Relaxed structures: KLiZn3O4

In KLiZn3O4, every Li atom was replaced by Na or Ag. Each began in the structure of KLiZn3O4, and the atoms and the lattice relaxed within its symmetry.

KAgZn3O4 (Cm), relaxed in PBEsol:
{"group": "Cm", "cell": {"a": 11.915, "b": 3.282, "c": 8.449, "beta": 133.53}, "sites": [["Ag", "2a", 0.3985, 0, 0.5554], ["K", "2a", 0.4955, 0.5, 0.9937], ["O", "2a", 0.1293, 0.5, 0.8806], ["O", "2a", 0.2137, 0, 0.6311], ["O", "2a", 0.2203, 0.5, 0.3134], ["O", "2a", 0.4067, 0, 0.19], ["Zn", "2a", 0.1364, 0.5, 0.4508], ["Zn", "2a", 0.1864, 0, 0.8274], ["Zn", "2a", 0.325, 0.5, 0.2138]]}
